Relaxed structures: In4Al19GeAs4Sb20

A second Ge atom was put on Al sites at different distances from the first, in Ge-doped InAl5AsSb5. All runs used one cell of 48 atoms, in which the atoms and the lattice relaxed.

In4Al19GeAs4Sb20 (P3m1), spin-polarized, relaxed in r2SCAN:
{"group": "P3m1", "cell": {"a": 8.745, "c": 21.303}, "sites": [["Al", "1a", 0, 0, 0.4976], ["Al", "1b", "1/3", "2/3", 0.3307], ["Al", "1b", "1/3", "2/3", 0.8319], ["Al", "1c", "2/3", "1/3", 0.665], ["Al", "3d", 0.1667, 0.3333, 0.6648], ["Al", "3d", 0.3334, 0.1667, 0.3304], ["Al", "3d", 0.3345, 0.1673, 0.8322], ["Al", "3d", 0.5001, 0.0001, 0.4977], ["Al", "3d", 0.501, 0.0021, 0.9992], ["As", "1b", "1/3", "2/3", 0.2154], ["As", "3d", 0.3335, 0.1668, 0.215], ["Ge", "1a", 0, 0, 0.0009], ["In", "1c", "2/3", "1/3", 0.1755], ["In", "3d", 0.1666, 0.3333, 0.1761], ["Sb", "1a", 0, 0, 0.3721], ["Sb", "1a", 0, 0, 0.8731], ["Sb", "1b", "1/3", "2/3", 0.7066], ["Sb", "1c", "2/3", "1/3", 0.0418], ["Sb", "1c", "2/3", "1/3", 0.5396], ["Sb", "3d", 0.0003, 0.5002, 0.8739], ["Sb", "3d", 0.1666, 0.3333, 0.5394], ["Sb", "3d", 0.1702, 0.3404, 0.0422], ["Sb", "3d", 0.333, 0.1665, 0.7068], ["Sb", "3d", 0.5001, 0.0002, 0.3723]]}

In4Al19GeAs4Sb20 (P3m1), spin-polarized, relaxed in PBEsol:
{"group": "P3m1", "cell": {"a": 8.717, "c": 21.218}, "sites": [["Al", "1a", 0, 0, 0.4976], ["Al", "1b", "1/3", "2/3", 0.3307], ["Al", "1b", "1/3", "2/3", 0.8319], ["Al", "1c", "2/3", "1/3", 0.6653], ["Al", "3d", 0.1666, 0.3333, 0.6649], ["Al", "3d", 0.3333, 0.1667, 0.3304], ["Al", "3d", 0.3342, 0.1671, 0.8324], ["Al", "3d", 0.5001, 0.0002, 0.4977], ["Al", "3d", 0.5012, 0.0024, 0.9992], ["As", "1b", "1/3", "2/3", 0.2149], ["As", "3d", 0.3334, 0.1667, 0.2146], ["Ge", "1a", 0, 0, 0.0013], ["In", "1c", "2/3", "1/3", 0.1755], ["In", "3d", 0.1666, 0.3333, 0.1759], ["Sb", "1a", 0, 0, 0.372], ["Sb", "1a", 0, 0, 0.8736], ["Sb", "1b", "1/3", "2/3", 0.7065], ["Sb", "1c", "2/3", "1/3", 0.0421], ["Sb", "1c", "2/3", "1/3", 0.5397], ["Sb", "3d", 0.0003, 0.5002, 0.8739], ["Sb", "3d", 0.1667, 0.3333, 0.5394], ["Sb", "3d", 0.1701, 0.3403, 0.0422], ["Sb", "3d", 0.3328, 0.1664, 0.7069], ["Sb", "3d", 0.5001, 0.0002, 0.3722]]}

In4Al19GeAs4Sb20 (P3m1), spin-polarized, relaxed in r2SCAN+D3(BJ):
{"group": "P3m1", "cell": {"a": 8.703, "c": 21.194}, "sites": [["Al", "1a", 0, 0, 0.4975], ["Al", "1b", "1/3", "2/3", 0.3307], ["Al", "1b", "1/3", "2/3", 0.8319], ["Al", "1c", "2/3", "1/3", 0.6651], ["Al", "3d", 0.1666, 0.3333, 0.6649], ["Al", "3d", 0.3334, 0.1667, 0.3304], ["Al", "3d", 0.3344, 0.1672, 0.8323], ["Al", "3d", 0.5001, 0.0002, 0.4977], ["Al", "3d", 0.5011, 0.0022, 0.9992], ["As", "1b", "1/3", "2/3", 0.2152], ["As", "3d", 0.3335, 0.1668, 0.2149], ["Ge", "1a", 0, 0, 0.0011], ["In", "1c", "2/3", "1/3", 0.1755], ["In", "3d", 0.1666, 0.3332, 0.176], ["Sb", "1a", 0, 0, 0.3721], ["Sb", "1a", 0, 0, 0.8732], ["Sb", "1b", "1/3", "2/3", 0.7066], ["Sb", "1c", "2/3", "1/3", 0.0418], ["Sb", "1c", "2/3", "1/3", 0.5396], ["Sb", "3d", 0.0003, 0.5002, 0.8739], ["Sb", "3d", 0.1666, 0.3333, 0.5394], ["Sb", "3d", 0.1702, 0.3405, 0.0422], ["Sb", "3d", 0.3329, 0.1665, 0.7068], ["Sb", "3d", 0.5001, 0.0002, 0.3723]]}

In2Al9GeAs2Sb10 (Pm), close pair, relaxed in r2SCAN:
{"group": "Pm", "cell": {"a": 7.583, "b": 4.378, "c": 21.306, "beta": 90.03}, "sites": [["Al", "1a", 0.0001, 0, 0.5024], ["Al", "1a", 0.3327, 0, 0.3349], ["Al", "1a", 0.6655, 0, 0.1683], ["Al", "1a", 0.6666, 0, 0.6689], ["Al", "1b", 0.1666, 0.5, 0.1676], ["Al", "1b", 0.1671, 0.5, 0.6697], ["Al", "1b", 0.4995, 0.5, 0.5021], ["Al", "1b", 0.4998, 0.5, 0.0019], ["Al", "1b", 0.833, 0.5, 0.3353], ["As", "1a", 0.6669, 0, 0.7843], ["As", "1b", 0.1677, 0.5, 0.7853], ["Ge", "1a", 0.0007, 0, 0.9992], ["In", "1a", 0.3344, 0, 0.8245], ["In", "1b", 0.8337, 0.5, 0.8232], ["Sb", "1a", 0.0005, 0, 0.6279], ["Sb", "1a", 0.3329, 0, 0.4603], ["Sb", "1a", 0.342, 0, 0.9584], ["Sb", "1a", 0.6666, 0, 0.2936], ["Sb", "1a", 0.999, 0, 0.1269], ["Sb", "1b", 0.1656, 0.5, 0.2931], ["Sb", "1b", 0.4997, 0.5, 0.6274], ["Sb", "1b", 0.4998, 0.5, 0.1268], ["Sb", "1b", 0.8264, 0.5, 0.9572], ["Sb", "1b", 0.8332, 0.5, 0.4607]]}

In2Al9GeAs2Sb10 (Pm), close pair, relaxed in PBEsol:
{"group": "Pm", "cell": {"a": 7.559, "b": 4.363, "c": 21.217, "beta": 90.03}, "sites": [["Al", "1a", 0.0002, 0, 0.5024], ["Al", "1a", 0.3327, 0, 0.3346], ["Al", "1a", 0.6659, 0, 0.1682], ["Al", "1a", 0.6666, 0, 0.6689], ["Al", "1b", 0.1662, 0.5, 0.1674], ["Al", "1b", 0.1671, 0.5, 0.6698], ["Al", "1b", 0.4993, 0.5, 0.502], ["Al", "1b", 0.4995, 0.5, 0.0021], ["Al", "1b", 0.8331, 0.5, 0.3353], ["As", "1a", 0.667, 0, 0.7848], ["As", "1b", 0.1678, 0.5, 0.7857], ["Ge", "1a", 0.001, 0, 0.9988], ["In", "1a", 0.3345, 0, 0.8246], ["In", "1b", 0.8338, 0.5, 0.8234], ["Sb", "1a", 0.0005, 0, 0.628], ["Sb", "1a", 0.3329, 0, 0.4602], ["Sb", "1a", 0.3419, 0, 0.9584], ["Sb", "1a", 0.6669, 0, 0.2936], ["Sb", "1a", 0.9989, 0, 0.1263], ["Sb", "1b", 0.1654, 0.5, 0.293], ["Sb", "1b", 0.4996, 0.5, 0.6275], ["Sb", "1b", 0.4998, 0.5, 0.127], ["Sb", "1b", 0.8262, 0.5, 0.9571], ["Sb", "1b", 0.8331, 0.5, 0.4609]]}

In2Al9GeAs2Sb10 (Pm), close pair, relaxed in r2SCAN+D3(BJ):
{"group": "Pm", "cell": {"a": 7.546, "b": 4.357, "c": 21.191, "beta": 90.03}, "sites": [["Al", "1a", 0.0001, 0, 0.5024], ["Al", "1a", 0.3328, 0, 0.3348], ["Al", "1a", 0.6656, 0, 0.1681], ["Al", "1a", 0.6666, 0, 0.669], ["Al", "1b", 0.1665, 0.5, 0.1674], ["Al", "1b", 0.167, 0.5, 0.6698], ["Al", "1b", 0.4994, 0.5, 0.502], ["Al", "1b", 0.4997, 0.5, 0.002], ["Al", "1b", 0.8331, 0.5, 0.3353], ["As", "1a", 0.6668, 0, 0.7845], ["As", "1b", 0.1676, 0.5, 0.7855], ["Ge", "1a", 0.0008, 0, 0.999], ["In", "1a", 0.3343, 0, 0.8246], ["In", "1b", 0.8336, 0.5, 0.8233], ["Sb", "1a", 0.0005, 0, 0.6279], ["Sb", "1a", 0.3329, 0, 0.4602], ["Sb", "1a", 0.3422, 0, 0.9585], ["Sb", "1a", 0.6668, 0, 0.2935], ["Sb", "1a", 0.999, 0, 0.1267], ["Sb", "1b", 0.1656, 0.5, 0.293], ["Sb", "1b", 0.4997, 0.5, 0.6274], ["Sb", "1b", 0.4998, 0.5, 0.1269], ["Sb", "1b", 0.8264, 0.5, 0.9572], ["Sb", "1b", 0.8332, 0.5, 0.4608]]}

In2Al9GeAs2Sb10 (P3m1), middle pair, spin-polarized, relaxed in r2SCAN:
{"group": "P3m1", "cell": {"a": 8.757, "c": 21.312}, "sites": [["Al", "1a", 0, 0, 0.4976], ["Al", "1b", "1/3", "2/3", 0.3308], ["Al", "1c", "2/3", "1/3", 0.6644], ["Al", "3d", 0.1662, 0.3324, 0.6647], ["Al", "3d", 0.3325, 0.1662, 0.8314], ["Al", "3d", 0.3332, 0.1666, 0.3304], ["Al", "3d", 0.5, 0.0001, 0.4975], ["Al", "3d", 0.501, 0.0019, 0.9999], ["As", "1b", "1/3", "2/3", 0.2156], ["As", "3d", 0.3333, 0.1666, 0.2151], ["Ge", "1a", 0, 0, 0.0012], ["Ge", "1b", "1/3", "2/3", 0.8333], ["In", "1c", "2/3", "1/3", 0.176], ["In", "3d", 0.1668, 0.3335, 0.1762], ["Sb", "1a", 0, 0, 0.3722], ["Sb", "1a", 0, 0, 0.8729], ["Sb", "1b", "1/3", "2/3", 0.7054], ["Sb", "1c", "2/3", "1/3", 0.0422], ["Sb", "1c", "2/3", "1/3", 0.5392], ["Sb", "3d", 0.1668, 0.3336, 0.5394], ["Sb", "3d", 0.1704, 0.3408, 0.0422], ["Sb", "3d", 0.3334, 0.1667, 0.7063], ["Sb", "3d", 0.5001, 0.0002, 0.3722], ["Sb", "3d", 0.5039, 0.0078, 0.8744]]}

In2Al9GeAs2Sb10 (P3m1), middle pair, spin-polarized, relaxed in PBEsol:
{"group": "P3m1", "cell": {"a": 8.728, "c": 21.223}, "sites": [["Al", "1a", 0, 0, 0.4977], ["Al", "1b", "1/3", "2/3", 0.3308], ["Al", "1c", "2/3", "1/3", 0.6646], ["Al", "3d", 0.1663, 0.3326, 0.6648], ["Al", "3d", 0.332, 0.166, 0.8315], ["Al", "3d", 0.3331, 0.1666, 0.3304], ["Al", "3d", 0.5001, 0.0001, 0.4975], ["Al", "3d", 0.5011, 0.0022, 0.9998], ["As", "1b", "1/3", "2/3", 0.2151], ["As", "3d", 0.3333, 0.1666, 0.2147], ["Ge", "1a", 0, 0, 0.0017], ["Ge", "1b", "1/3", "2/3", 0.8334], ["In", "1c", "2/3", "1/3", 0.1759], ["In", "3d", 0.1667, 0.3335, 0.176], ["Sb", "1a", 0, 0, 0.3722], ["Sb", "1a", 0, 0, 0.8737], ["Sb", "1b", "1/3", "2/3", 0.7057], ["Sb", "1c", "2/3", "1/3", 0.0423], ["Sb", "1c", "2/3", "1/3", 0.5392], ["Sb", "3d", 0.1669, 0.3338, 0.5394], ["Sb", "3d", 0.1704, 0.3407, 0.0423], ["Sb", "3d", 0.3332, 0.1666, 0.7063], ["Sb", "3d", 0.5001, 0.0002, 0.3721], ["Sb", "3d", 0.5038, 0.0075, 0.8743]]}

In2Al9GeAs2Sb10 (P3m1), middle pair, spin-polarized, relaxed in r2SCAN+D3(BJ):
{"group": "P3m1", "cell": {"a": 8.714, "c": 21.201}, "sites": [["Al", "1a", 0, 0, 0.4977], ["Al", "1b", "1/3", "2/3", 0.3308], ["Al", "1c", "2/3", "1/3", 0.6645], ["Al", "3d", 0.1662, 0.3325, 0.6648], ["Al", "3d", 0.3323, 0.1661, 0.8314], ["Al", "3d", 0.3332, 0.1666, 0.3304], ["Al", "3d", 0.5, 0.0001, 0.4975], ["Al", "3d", 0.501, 0.0021, 0.9998], ["As", "1b", "1/3", "2/3", 0.2154], ["As", "3d", 0.3332, 0.1666, 0.215], ["Ge", "1a", 0, 0, 0.0013], ["Ge", "1b", "1/3", "2/3", 0.8334], ["In", "1c", "2/3", "1/3", 0.1759], ["In", "3d", 0.1667, 0.3335, 0.1761], ["Sb", "1a", 0, 0, 0.3722], ["Sb", "1a", 0, 0, 0.8731], ["Sb", "1b", "1/3", "2/3", 0.7056], ["Sb", "1c", "2/3", "1/3", 0.0423], ["Sb", "1c", "2/3", "1/3", 0.5392], ["Sb", "3d", 0.1668, 0.3337, 0.5394], ["Sb", "3d", 0.1704, 0.3409, 0.0422], ["Sb", "3d", 0.3333, 0.1667, 0.7063], ["Sb", "3d", 0.5001, 0.0002, 0.3722], ["Sb", "3d", 0.504, 0.0079, 0.8744]]}

In2Al9GeAs2Sb10 (Cm), far pair, relaxed in r2SCAN:
{"group": "Cm", "cell": {"a": 15.17, "b": 8.759, "c": 21.311, "beta": 90.01}, "sites": [["Al", "2a", 0, 0.5, 0.4979], ["Al", "2a", 0.0009, 0, 0.4983], ["Al", "2a", 0.0032, 0.5, 0.9994], ["Al", "2a", 0.1663, 0.5, 0.6653], ["Al", "2a", 0.1669, 0, 0.6658], ["Al", "2a", 0.3328, 0, 0.3299], ["Al", "2a", 0.3333, 0.5, 0.8325], ["Al", "2a", 0.334, 0, 0.8324], ["Al", "4b", 0.0828, 0.2535, 0.3288], ["Al", "4b", 0.0839, 0.2506, 0.8325], ["Al", "4b", 0.2493, 0.2484, 0.9996], ["Al", "4b", 0.2499, 0.2505, 0.4982], ["Al", "4b", 0.4166, 0.2503, 0.6652], ["As", "2a", 0.3319, 0, 0.2152], ["As", "2a", 0.3342, 0.5, 0.215], ["As", "4b", 0.0832, 0.2503, 0.214], ["Ge", "2a", 0.3364, 0.5, 0.3324], ["Ge", "2a", 0.4953, 0.5, 0.001], ["In", "2a", 0.1659, 0, 0.1743], ["In", "2a", 0.167, 0.5, 0.1751], ["In", "4b", 0.4164, 0.2477, 0.1752], ["Sb", "2a", 0.0005, 0, 0.8729], ["Sb", "2a", 0.0006, 0.5, 0.874], ["Sb", "2a", 0.0071, 0, 0.3728], ["Sb", "2a", 0.1661, 0, 0.0411], ["Sb", "2a", 0.1665, 0.5, 0.5396], ["Sb", "2a", 0.1673, 0, 0.5402], ["Sb", "2a", 0.169, 0.5, 0.0416], ["Sb", "2a", 0.3331, 0.5, 0.7068], ["Sb", "2a", 0.3337, 0, 0.7069], ["Sb", "2a", 0.4988, 0, 0.3724], ["Sb", "4b", 0.0831, 0.25, 0.7069], ["Sb", "4b", 0.2475, 0.2473, 0.3727], ["Sb", "4b", 0.2505, 0.2497, 0.874], ["Sb", "4b", 0.4146, 0.2394, 0.0422], ["Sb", "4b", 0.4168, 0.2503, 0.5394]]}

In2Al9GeAs2Sb10 (Cm), far pair, relaxed in PBEsol:
{"group": "Cm", "cell": {"a": 15.118, "b": 8.732, "c": 21.231, "beta": 90.01}, "sites": [["Al", "2a", 0, 0, 0.4982], ["Al", "2a", 0.0002, 0.5, 0.4981], ["Al", "2a", 0.0014, 0.5, 0.9998], ["Al", "2a", 0.1664, 0, 0.6657], ["Al", "2a", 0.1666, 0.5, 0.6654], ["Al", "2a", 0.333, 0.5, 0.8327], ["Al", "2a", 0.3335, 0, 0.8324], ["Al", "2a", 0.3346, 0, 0.3296], ["Al", "4b", 0.0828, 0.2523, 0.3288], ["Al", "4b", 0.0833, 0.2507, 0.8326], ["Al", "4b", 0.2494, 0.2506, 0.9995], ["Al", "4b", 0.2498, 0.2499, 0.4983], ["Al", "4b", 0.4166, 0.2501, 0.6653], ["As", "2a", 0.3328, 0, 0.2145], ["As", "2a", 0.3343, 0.5, 0.215], ["As", "4b", 0.0835, 0.2499, 0.2136], ["Ge", "2a", 0.334, 0.5, 0.3325], ["Ge", "2a", 0.4989, 0.5, 0.0012], ["In", "2a", 0.1667, 0, 0.1744], ["In", "2a", 0.1672, 0.5, 0.1751], ["In", "4b", 0.4167, 0.2485, 0.1749], ["Sb", "2a", 0.0001, 0, 0.8734], ["Sb", "2a", 0.0001, 0.5, 0.3725], ["Sb", "2a", 0.0045, 0, 0.3724], ["Sb", "2a", 0.1666, 0, 0.54], ["Sb", "2a", 0.1668, 0.5, 0.5396], ["Sb", "2a", 0.1675, 0.5, 0.0418], ["Sb", "2a", 0.1693, 0, 0.0415], ["Sb", "2a", 0.3334, 0.5, 0.707], ["Sb", "2a", 0.3334, 0, 0.7068], ["Sb", "2a", 0.4999, 0, 0.8742], ["Sb", "4b", 0.0831, 0.2502, 0.707], ["Sb", "4b", 0.2481, 0.2448, 0.3727], ["Sb", "4b", 0.25, 0.2497, 0.874], ["Sb", "4b", 0.4145, 0.2437, 0.042], ["Sb", "4b", 0.4166, 0.25, 0.5395]]}

In2Al9GeAs2Sb10 (Cm), far pair, relaxed in r2SCAN+D3(BJ):
{"group": "Cm", "cell": {"a": 15.098, "b": 8.716, "c": 21.2, "beta": 90.02}, "sites": [["Al", "2a", 0, 0.5, 0.5022], ["Al", "2a", 0.1657, 0.5, 0.1676], ["Al", "2a", 0.1665, 0, 0.1675], ["Al", "2a", 0.1678, 0.5, 0.67], ["Al", "2a", 0.3329, 0.5, 0.3342], ["Al", "2a", 0.3337, 0, 0.3346], ["Al", "2a", 0.4958, 0, 0.0007], ["Al", "2a", 0.4989, 0.5, 0.5017], ["Al", "4b", 0.0834, 0.2497, 0.335], ["Al", "4b", 0.2502, 0.2495, 0.5018], ["Al", "4b", 0.2507, 0.2521, 0.0006], ["Al", "4b", 0.416, 0.2496, 0.1675], ["Al", "4b", 0.4174, 0.2461, 0.6713], ["As", "2a", 0.1657, 0, 0.7849], ["As", "2a", 0.1684, 0.5, 0.7848], ["As", "4b", 0.417, 0.2494, 0.7861], ["Ge", "2a", 0.0058, 0, 0.9987], ["Ge", "2a", 0.1632, 0, 0.6673], ["In", "2a", 0.3328, 0, 0.8248], ["In", "2a", 0.3344, 0.5, 0.8257], ["In", "4b", 0.0837, 0.2523, 0.8247], ["Sb", "2a", 0.0016, 0.5, 0.6277], ["Sb", "2a", 0.1661, 0.5, 0.2932], ["Sb", "2a", 0.1668, 0, 0.2932], ["Sb", "2a", 0.3302, 0, 0.9583], ["Sb", "2a", 0.3325, 0.5, 0.4598], ["Sb", "2a", 0.3335, 0, 0.4603], ["Sb", "2a", 0.3348, 0.5, 0.9591], ["Sb", "2a", 0.4922, 0.5, 0.6272], ["Sb", "2a", 0.4991, 0, 0.126], ["Sb", "2a", 0.4994, 0.5, 0.1267], ["Sb", "4b", 0.0832, 0.2496, 0.4608], ["Sb", "4b", 0.0855, 0.2621, 0.9579], ["Sb", "4b", 0.2494, 0.2504, 0.1261], ["Sb", "4b", 0.2528, 0.2525, 0.6274], ["Sb", "4b", 0.4169, 0.2502, 0.293]]}

InAl5AsSb5 (P3m1), relaxed in r2SCAN+D3(BJ):
{"group": "P3m1", "cell": {"a": 4.342, "c": 21.203}, "sites": [["Al", "1a", 0, 0, 0.4977], ["Al", "1a", 0, 0, 0.9999], ["Al", "1b", "1/3", "2/3", 0.6651], ["Al", "1c", "2/3", "1/3", 0.3305], ["Al", "1c", "2/3", "1/3", 0.8324], ["As", "1c", "2/3", "1/3", 0.2152], ["In", "1b", "1/3", "2/3", 0.1744], ["Sb", "1a", 0, 0, 0.3724], ["Sb", "1a", 0, 0, 0.8744], ["Sb", "1b", "1/3", "2/3", 0.0414], ["Sb", "1b", "1/3", "2/3", 0.5397], ["Sb", "1c", "2/3", "1/3", 0.707]]}
